Relaxed structures: Na2SrPbCl6

One point defect at a time was put into Na2SrPbCl6: Na vacancy (site 1 of 2); Na-on-Sr antisite; H interstitial. The perfect cell has 40 atoms. Its lattice was held, and the atoms relaxed.

Na2SrPbCl6 (R3), relaxed in PBEsol:
{"group": "R3", "cell": {"a": 7.171, "c": 18.964}, "sites": [["Cl", "9b", 0.0414, 0.6788, 0.0668], ["Cl", "9b", 0.0433, 0.3612, 0.5672], ["Na", "3a", 0, 0, 0.0004], ["Na", "3a", 0, 0, 0.5012], ["Pb", "3a", 0, 0, 0.2984], ["Sr", "3a", 0, 0, 0.7976]]}

A neutral Na vacancy (site 1 of 2) in Na2SrPbCl6 (R3), 40-atom cell, spin-polarized, relaxed in r2SCAN:
{"group": "R3", "cell": {"a": 14.406, "c": 19.081}, "sites": [["Cl", "9b", 0.0189, 0.3406, 0.4316], ["Cl", "9b", 0.0191, 0.6796, 0.9353], ["Cl", "9b", 0.0196, 0.8395, 0.433], ["Cl", "9b", 0.0244, 0.1868, 0.9337], ["Cl", "9b", 0.1541, 0.0089, 0.5992], ["Cl", "9b", 0.1592, 0.6815, 0.4327], ["Cl", "9b", 0.1638, 0.1583, 0.1014], ["Cl", "9b", 0.1647, 0.483, 0.9329], ["Na", "3a", 0, 0, 0.4986], ["Na", "9b", 0.0026, 0.5021, 0.5007], ["Na", "9b", 0.0026, 0.5003, 0.9998], ["Pb", "3a", 0, 0, 0.7019], ["Pb", "9b", 0.0039, 0.5021, 0.6993], ["Sr", "3a", 0, 0, 0.1921], ["Sr", "9b", 0.1657, 0.3343, 0.5369]]}

A neutral Na vacancy (site 1 of 2) in Na2SrPbCl6 (R3), 40-atom cell, spin-polarized, relaxed in PBEsol:
{"group": "R3", "cell": {"a": 14.343, "c": 18.964}, "sites": [["Cl", "9b", 0.0181, 0.3372, 0.4324], ["Cl", "9b", 0.0187, 0.6807, 0.9353], ["Cl", "9b", 0.019, 0.837, 0.4336], ["Cl", "9b", 0.0239, 0.1894, 0.9336], ["Cl", "9b", 0.1528, 0.007, 0.5992], ["Cl", "9b", 0.1617, 0.6836, 0.4329], ["Cl", "9b", 0.1618, 0.16, 0.1028], ["Cl", "9b", 0.1674, 0.4841, 0.9334], ["Na", "3a", 0, 0, 0.4975], ["Na", "9b", 0.0026, 0.5019, 0.4995], ["Na", "9b", 0.0027, 0.5001, 0.9988], ["Pb", "3a", 0, 0, 0.7011], ["Pb", "9b", 0.0025, 0.5014, 0.699], ["Sr", "3a", 0, 0, 0.1919], ["Sr", "9b", 0.166, 0.3343, 0.5367]]}

A neutral Na-on-Sr antisite in Na2SrPbCl6 (R3), 40-atom cell, spin-polarized, relaxed in r2SCAN:
{"group": "R3", "cell": {"a": 14.406, "c": 19.081}, "sites": [["Cl", "9b", 0.0048, 0.8513, 0.1014], ["Cl", "9b", 0.0174, 0.6805, 0.9352], ["Cl", "9b", 0.0201, 0.3437, 0.4308], ["Cl", "9b", 0.0211, 0.8409, 0.4327], ["Cl", "9b", 0.0235, 0.1802, 0.9335], ["Cl", "9b", 0.1538, 0.0078, 0.5988], ["Cl", "9b", 0.1567, 0.6788, 0.4321], ["Cl", "9b", 0.1643, 0.4795, 0.9336], ["Na", "3a", 0, 0, 0.0078], ["Na", "3a", 0, 0, 0.204], ["Na", "3a", 0, 0, 0.4989], ["Na", "9b", 0.0035, 0.5005, 0.9976], ["Na", "9b", 0.1672, 0.8255, 0.8323], ["Pb", "3a", 0, 0, 0.7016], ["Pb", "9b", 0.1671, 0.3356, 0.033], ["Sr", "9b", 0.1656, 0.3355, 0.5353]]}

A neutral Na-on-Sr antisite in Na2SrPbCl6 (R3), 40-atom cell, spin-polarized, relaxed in PBEsol:
{"group": "R3", "cell": {"a": 14.343, "c": 18.964}, "sites": [["Cl", "9b", 0.0073, 0.8532, 0.1017], ["Cl", "9b", 0.0171, 0.6817, 0.9353], ["Cl", "9b", 0.0193, 0.3406, 0.4316], ["Cl", "9b", 0.0203, 0.8382, 0.4334], ["Cl", "9b", 0.0231, 0.1817, 0.9335], ["Cl", "9b", 0.1522, 0.0056, 0.599], ["Cl", "9b", 0.1593, 0.6808, 0.4325], ["Cl", "9b", 0.165, 0.4792, 0.9338], ["Na", "3a", 0, 0, 0.007], ["Na", "3a", 0, 0, 0.205], ["Na", "3a", 0, 0, 0.4979], ["Na", "9b", 0.0033, 0.5003, 0.9969], ["Na", "9b", 0.1674, 0.8255, 0.8312], ["Pb", "3a", 0, 0, 0.7011], ["Pb", "9b", 0.1671, 0.3354, 0.0327], ["Sr", "9b", 0.1658, 0.3355, 0.5352]]}

A neutral H interstitial in Na2SrPbCl6 (R3), 40-atom cell, spin-polarized, relaxed in r2SCAN:
41
Lattice="7.2029 4.1586 -6.3603 7.2029 -4.1586 6.3603 0 -8.3172 -6.3603" pbc="T T T"
H 8.763 -5.101 -9.923
Na 3.649 -6.171 -9.471
Cl 9.542 -4.24 -8.59
Cl 6.012 -6.512 -8.117
Cl 5.725 -1.936 -8.133
Pb 7.087 -4.136 -6.865
Na 7.165 -8.302 -6.17
Na 3.596 -1.983 -6.221
Na 10.832 -1.985 -6.205
Cl 12.197 -4.085 -5.061
Cl 4.757 -8.465 -5.008
Cl 11.98 -8.498 -5.023
Cl 0.914 -6.025 -5.024
Cl 4.683 0.263 -5.019
Cl 8.167 -6.05 -4.945
Cl 5.053 -3.945 -4.92
Cl 8.398 -2.376 -4.95
Cl 8.385 2.461 -4.698
Sr 3.566 -6.203 -3.885
Sr 10.777 -6.215 -3.742
Sr 7.183 -0.113 -3.637
Na 14.333 -4.153 -3.118
Na 7.217 -4.207 -3.012
Cl 6.053 -10.584 -1.87
Cl 5.634 -6.124 -1.828
Cl 2.218 -4.723 -1.756
Cl 9.636 -4.401 -1.753
Cl 9.432 0.252 -1.841
Cl 9.879 -8.142 -1.743
Cl 13.582 -1.893 -1.738
Cl 2.139 0.332 -1.743
Cl 6.473 -1.994 -1.615
Pb 3.572 -2.147 -1.538
Pb 7.203 -8.264 -0.619
Pb 10.85 -1.978 -0.634
Na 7.14 -12.307 -0.029
Cl 8.386 -6.519 1.399
Cl 4.745 -4.127 1.401
Cl 8.764 -1.913 1.354
Sr 7.293 -4.116 2.556
Na 3.86 -2.17 2.947

A neutral H interstitial in Na2SrPbCl6 (R3), 40-atom cell, spin-polarized, relaxed in PBEsol:
41
Lattice="7.1713 4.1404 -6.3215 7.1713 -4.1404 6.3215 0 -8.2807 -6.3215" pbc="T T T"
H 8.742 -5.068 -9.85
Na 3.633 -6.148 -9.373
Cl 9.454 -4.223 -8.603
Cl 6.018 -6.466 -8.05
Cl 5.686 -1.961 -8.077
Pb 7.052 -4.113 -6.791
Na 3.583 -1.964 -6.151
Na 7.108 -8.254 -6.081
Na 10.801 -1.957 -6.116
Cl 4.63 -8.404 -5.068
Cl 11.901 -8.449 -4.986
Cl 0.914 -5.999 -4.994
Cl 12.142 -4.094 -5.028
Cl 4.667 0.286 -4.972
Cl 8.144 -6.001 -4.899
Cl 5.039 -3.922 -4.859
Cl 8.342 -2.343 -4.911
Cl 8.347 2.392 -4.694
Sr 3.542 -6.158 -3.869
Sr 10.727 -6.189 -3.702
Sr 7.145 -0.093 -3.6
Na 14.262 -4.14 -3.068
Na 7.18 -4.189 -2.948
Cl 6.077 -10.535 -1.905
Cl 9.416 0.227 -1.87
Cl 5.589 -6.167 -1.843
Cl 13.433 -1.85 -1.787
Cl 9.806 -8.085 -1.729
Cl 2.238 -4.698 -1.738
Cl 9.624 -4.371 -1.74
Cl 2.134 0.25 -1.748
Cl 6.461 -1.951 -1.585
Pb 3.601 -2.159 -1.491
Pb 7.167 -8.243 -0.598
Pb 10.782 -1.962 -0.6
Na 7.104 -12.283 -0.022
Cl 4.837 -4.014 1.232
Cl 8.342 -6.515 1.404
Cl 8.72 -1.904 1.376
Sr 7.288 -4.115 2.528
Na 3.864 -2.18 2.875
